Computed properties of GeTi2C2Sn (I-4m2)

GeTi2C2Sn was modelled from GeSi2C2Sn (I-4m2; itself made from SiC by substitution) by replacing Si by Ti.

Method
The geometry is from r2SCAN (500 eV cutoff) under symmetry constraints. Values from PBEsol, the machine-learned potential PET-OMat-S and the hybrid HSE06 follow a separate relaxation.

Computing times, on virtual CPUs of a shared AMD EPYC server
Method | k-points | One run
r2SCAN | 12×12×12 | 75 s on 1 CPU
PBEsol | 12×12×12 | 62 s on 1 CPU
r2SCAN (second run) | 12×12×12 | 50 s on 1 CPU
HSE06 | 10×10×10 | 82 s on 12 CPUs
HISS | 10×10×10 | 75 s on 12 CPUs
PET-OMat-S | n/a | under 1 s on 1 CPU
PBEsol+DMFT (w2dynamics) | 10×10×10 | not given
One run is the wall time to compute the 6-atom cell from scratch, at fixed geometry with those k-points, plus any analysis of its bands, orbitals and charges, which differs between methods. DMFT's k-points and times are for primitive cells, which can have fewer atoms, and one run covers its bands and all the iterations of its loop.

The cell's proportions changed by 26% as it relaxed. A machine-learned potential finds that this structure, once disturbed, distorts and gains at least 246 meV per atom. The formation energy's elemental references include diamond-cubic C. The density of states is a broadened average over interpolated bands, and can be 20% or more from the value at the Fermi level itself.

Structure
The crystal is tetragonal (I-4m2). Its primitive cell in POSCAR format:
GeTi2C2Sn
1.0
0 -3.3675 0
-3.3675 0 0
1.6837 -1.6837 -9.0727
C Ti Ge Sn
2 2 1 1
Direct
0.8248 0.1752 0.3504
0.1752 0.8248 0.6496
0.1135 0.3865 0.7729
0.3865 0.1135 0.2271
0.5 0.5 0
0.75 0.75 0.5

Stability
At 0 K, PET-OMat-S finds it unstable, with imaginary vibration at the zone centre (down to 39i cm⁻¹). In r2SCAN it is unstable against its elements.

Properties
Property | Method and value
Formation energy (eV/atom) | r2SCAN gives 0.308, PBEsol gives 0.406, PET-OMat-S gives 0.349, HSE06 gives 0.376
Volume per atom (Å³) | r2SCAN gives 17.15, PBEsol gives 16.81, PET-OMat-S gives 17.38, HSE06 gives 16.96
Density of states at E_F (states/eV per atom) | r2SCAN gives 0.69, PBEsol gives 0.77

It has no band gap in r2SCAN, and the states at the Fermi level are mainly Ti d. Dynamical mean-field theory (PBEsol+DMFT in w2dynamics; U = 3.7 eV and J = 0.57 eV on Ti d) describes the paramagnet at 600 K. Such results depend on U and J. The paramagnet is a Fermi liquid. It has a mass enhancement of 1.2 and no large unscreened d moment.